HfCoP (Pnma)

The starting structure is Materials Project mp-1095427.

Method
VASP relaxed the atoms and the lattice in PBE, with PBE PAW potentials (P, Co, Hf_pv), a 520 eV cutoff, Gaussian smearing of 0.1 eV and 4×7×4 k-points along the computed cell's own vectors. The spins are collinear and spin–orbit coupling is left out, so no moment has an orbital part. An atom's moment is the part within a sphere round it, so the atoms' moments needn't add up to the cell's.

Computing times, on virtual CPUs of a shared Intel Xeon server
Method | k-points | Work | Runs | Total CPU time
PBE (VASP) | 4×7×4 | 1 cell of 12 atoms, relaxed | 5 | 2.6 h
A total includes any relaxation, mostly from another method's geometry, and further runs for band edges, spin states, other properties or references, whose cells and meshes can differ.

The PBE formation energy is against the pure elements, each relaxed by the same method, and has no fitted corrections. In a test on known compounds, such values lay typically 0.05 eV per atom from measured enthalpies, and over 0.18 in one case of ten. It doesn't show whether the crystal is stable against other compounds.

Structure
The crystal is orthorhombic, Pnma (No. 62), with a = 6.270 Å, b = 3.669 Å, c = 7.094 Å. These and the sites are of the conventional cell, and the computed one has 12 atoms.

Element | Site | Position | Spin moment in PBE (μB)
P | 4c | 0.2718, 1/4, 0.1158 | 0.00
Co | 4c | 0.1391, 1/4, 0.4381 | 0.00
Hf | 4c | 0.0210, 1/4, 0.8172 | 0.00

Results
Property | Method and value
Net spin moment of the 12-atom cell | PBE gives 0.00 μB
Formation energy | PBE gives −1.139 eV/atom
Volume | PBE gives 13.60 Å³ per atom

In PBE the state given has no atom with a moment of 0.1 μB or more, and no gap or one of under 0.1 eV. Its spins started with sizes of 2.5 μB on Co. The crystal was first relaxed from a start with parallel spins, and two other patterns of signs were then tried at that geometry. Both ended with much the same moments as the first. An order that wasn't tried may lie lower. The relaxation kept the symmetry of the atoms and their starting spins. Any distortions of under 0.02 Å were then averaged out.